Relaxed structures: Cd3HgZn4S8

In Cd3HgZn4S8, one Zn atom in 8 (site 1 of 4) was replaced by Li or Au. All runs used one cell of 32 atoms, in which the atoms and the lattice relaxed.

Cd3HgZn4S8 (Pm), relaxed in r2SCAN+rVV10:
{"group": "Pm", "cell": {"a": 6.884, "b": 3.946, "c": 13.224, "beta": 99.96}, "sites": [["Cd", "1a", 0.5001, 0, 0.9964], ["Cd", "1b", 0.2402, 0.5, 0.7454], ["Cd", "1b", 0.7526, 0.5, 0.2557], ["Hg", "1a", 0.2461, 0, 0.2442], ["S", "1a", 0.1648, 0, 0.0498], ["S", "1a", 0.4534, 0, 0.8048], ["S", "1a", 0.6931, 0, 0.5656], ["S", "1a", 0.9439, 0, 0.329], ["S", "1b", 0.1863, 0.5, 0.5531], ["S", "1b", 0.4433, 0.5, 0.3285], ["S", "1b", 0.7063, 0.5, 0.0638], ["S", "1b", 0.9183, 0.5, 0.812], ["Zn", "1a", 0.0026, 0, 0.5056], ["Zn", "1a", 0.7514, 0, 0.746], ["Zn", "1b", 0.5066, 0.5, 0.5078], ["Zn", "1b", 0.9909, 0.5, 0.9923]]}

Li substituting for Zn (site 1 of 4) in Cd3HgZn4S8 (Pm), 1 in 8, relaxed in r2SCAN:
32
Lattice="0 -7.9095 0 6.8808 -3.9548 0.0014 -2.2908 -3.9548 13.1457" pbc="T T T"
S 1.05 -5.892 0.68
S 1.05 -2.017 0.68
S 4.711 -7.91 0.834
S 4.738 -3.955 0.885
Hg 1.138 -5.915 3.145
Hg 1.138 -1.995 3.145
Cd 4.573 -11.864 3.342
Cd 4.592 -7.91 3.337
S 5.744 -9.888 4.335
S 2.279 -7.91 4.315
S 5.744 -5.931 4.335
S 2.28 -3.955 4.348
Zn 2.309 -11.864 6.688
Zn -1.152 -9.889 6.651
Zn 2.313 -7.91 6.673
Zn -1.152 -5.93 6.651
S 0.002 -7.91 7.289
S 0.005 -3.955 7.279
S 3.456 -9.893 7.426
S 3.456 -5.926 7.426
Zn 3.468 -9.865 9.807
Cd -0.057 -7.91 9.822
Zn 3.468 -5.954 9.807
Cd -0.08 -3.955 9.81
S 1.273 -9.894 10.596
S 4.444 -7.91 10.605
S 1.273 -5.925 10.596
S 4.448 -11.864 10.687
Li 4.581 -7.91 13.006
Zn 4.584 -11.864 13.073
Cd 1.175 -9.837 13.114
Cd 1.175 -5.982 13.114

Li substituting for Zn (site 1 of 4) in Cd3HgZn4S8 (Pm), 1 in 8, relaxed in PBEsol:
32
Lattice="0 -7.8561 0 6.8242 -3.9281 0.0005 -2.2736 -3.9281 13.0347" pbc="T T T"
S 1.039 -5.856 0.685
S 1.039 -2.001 0.685
S 4.666 -7.856 0.819
S 4.71 -3.928 0.864
Hg 1.128 -5.875 3.137
Hg 1.128 -1.981 3.137
Cd 4.536 -11.784 3.3
Cd 4.555 -7.856 3.298
S 5.691 -9.822 4.291
S 2.261 -7.856 4.272
S 5.691 -5.89 4.291
S 2.264 -3.928 4.302
Zn 2.291 -11.784 6.627
Zn -1.148 -9.822 6.595
Zn 2.294 -7.856 6.614
Zn -1.148 -5.891 6.595
S 0 -7.856 7.226
S 0.003 -3.928 7.214
S 3.423 -9.826 7.36
S 3.423 -5.886 7.36
Zn 3.441 -9.801 9.723
Cd -0.054 -7.856 9.739
Zn 3.441 -5.912 9.723
Cd -0.078 -3.928 9.724
S 1.258 -9.829 10.51
S 4.408 -7.856 10.516
S 1.258 -5.884 10.51
S 4.413 -11.784 10.596
Li 4.561 -7.856 12.894
Zn 4.55 -11.784 12.968
Cd 1.157 -9.768 13.009
Cd 1.157 -5.945 13.009

Li substituting for Zn (site 1 of 4) in Cd3HgZn4S8 (Pm), 1 in 8, relaxed in r2SCAN+rVV10:
32
Lattice="0 -7.8641 0 6.8496 -3.932 0.0022 -2.279 -3.932 13.0926" pbc="T T T"
S 1.044 -5.865 0.668
S 1.044 -2 0.668
S 4.691 -7.864 0.834
S 4.731 -3.932 0.884
Hg 1.133 -5.883 3.123
Hg 1.133 -1.981 3.123
Cd 4.547 -11.796 3.331
Cd 4.569 -7.864 3.325
S 5.722 -9.832 4.322
S 2.265 -7.864 4.301
S 5.722 -5.896 4.322
S 2.264 -3.932 4.332
Zn -1.145 -9.832 6.628
Zn 2.304 -7.864 6.649
Zn -1.145 -5.896 6.628
Zn 2.299 -11.796 6.664
S 0.005 -7.864 7.261
S 0.007 -3.932 7.253
S 3.442 -9.836 7.396
S 3.442 -5.892 7.396
Zn 3.455 -9.809 9.765
Cd -0.06 -7.864 9.784
Zn 3.455 -5.919 9.765
Cd -0.085 -3.932 9.775
S 4.425 -11.796 10.644
S 1.27 -9.838 10.553
S 4.42 -7.864 10.572
S 1.27 -5.89 10.553
Zn 4.564 -11.796 13.018
Li 4.567 -7.864 12.952
Cd 1.174 -9.777 13.061
Cd 1.174 -5.951 13.061

Au substituting for Zn (site 1 of 4) in Cd3HgZn4S8 (Pm), 1 in 8, spin-polarized, relaxed in r2SCAN:
32
Lattice="0 -7.9514 0 6.8811 -3.9757 -0.0205 -2.3325 -3.9757 13.2079" pbc="T T T"
S 1.019 -5.908 0.7
S 1.019 -2.044 0.7
S 4.689 -7.951 0.836
S 4.639 -3.976 0.952
Hg 1.128 -5.95 3.207
Hg 1.128 -2.001 3.207
Cd 4.574 -7.951 3.359
Cd 4.582 -11.927 3.455
S 5.735 -9.922 4.35
S 2.265 -7.951 4.329
S 5.735 -5.981 4.35
S 2.265 -3.976 4.359
Zn 2.295 -11.927 6.69
Zn -1.162 -9.944 6.683
Zn 2.293 -7.951 6.683
Zn -1.162 -5.959 6.683
S -0.015 -7.951 7.318
S -0.002 -3.976 7.304
S 3.438 -9.947 7.439
S 3.438 -5.956 7.439
Zn 3.447 -9.949 9.806
Cd -0.074 -7.951 9.839
Zn 3.447 -5.954 9.806
Cd 0.019 -3.976 9.817
S 4.484 -7.951 10.514
S 4.433 -11.927 10.715
S 1.273 -9.92 10.652
S 1.273 -5.983 10.652
Au 4.407 -7.951 12.929
Zn 4.489 -11.927 13.094
Cd 1.113 -9.925 13.161
Cd 1.113 -5.977 13.161

Au substituting for Zn (site 1 of 4) in Cd3HgZn4S8 (Pm), 1 in 8, spin-polarized, relaxed in PBEsol:
32
Lattice="0 -7.9059 0 6.8185 -3.953 -0.0223 -2.3152 -3.953 13.0901" pbc="T T T"
S 1.016 -5.879 0.703
S 1.016 -2.027 0.703
S 4.648 -7.906 0.822
S 4.614 -3.953 0.909
Hg 1.115 -5.91 3.193
Hg 1.115 -1.996 3.193
Cd 4.528 -7.906 3.321
Cd 4.54 -11.859 3.386
S 5.673 -9.869 4.298
S 2.239 -7.906 4.282
S 5.673 -5.942 4.298
S 2.253 -3.953 4.314
Zn 2.276 -11.859 6.633
Zn -1.161 -9.885 6.624
Zn 2.271 -7.906 6.622
Zn -1.161 -5.927 6.624
S -0.022 -7.906 7.25
S -0.01 -3.953 7.229
S 3.4 -9.889 7.372
S 3.4 -5.923 7.372
Zn 3.413 -9.892 9.724
Zn 3.413 -5.92 9.724
Cd -0.002 -3.953 9.725
Cd -0.076 -7.906 9.752
S 4.429 -7.906 10.44
S 4.39 -11.859 10.62
S 1.246 -9.869 10.554
S 1.246 -5.943 10.554
Au 4.417 -7.906 12.843
Zn 4.463 -11.859 12.983
Cd 1.097 -9.871 13.043
Cd 1.097 -5.941 13.043

Au substituting for Zn (site 1 of 4) in Cd3HgZn4S8 (Pm), 1 in 8, spin-polarized, relaxed in r2SCAN+rVV10:
32
Lattice="0 -7.9352 0 6.829 -3.9676 -0.0571 -2.3854 -3.9676 13.1504" pbc="T T T"
S 0.974 -5.927 0.635
S 0.974 -2.008 0.635
S 4.657 -7.935 0.806
S 4.526 -3.968 1.018
Hg 1.096 -5.947 3.118
Hg 1.096 -1.988 3.118
Cd 4.507 -7.935 3.315
Cd 4.518 -11.903 3.524
S 5.691 -9.885 4.306
S 2.21 -7.935 4.28
S 5.691 -5.986 4.306
S 2.182 -3.968 4.32
Zn 2.243 -11.903 6.642
Zn 2.248 -7.935 6.624
Zn -1.173 -9.931 6.666
Zn -1.173 -5.94 6.666
S -0.041 -7.935 7.277
S -0.027 -3.968 7.293
S 3.386 -9.924 7.376
S 3.386 -5.947 7.376
Zn 3.41 -13.885 9.732
Zn 3.41 -9.921 9.732
Cd 0.049 -11.903 9.794
Cd -0.112 -7.935 9.786
S 4.465 -7.935 10.439
S 4.36 -11.903 10.625
S 1.254 -9.877 10.601
S 1.254 -5.994 10.601
Au 4.049 -7.935 12.781
Zn 4.398 -11.903 12.998
Cd 1.017 -9.913 13.098
Cd 1.017 -5.957 13.098
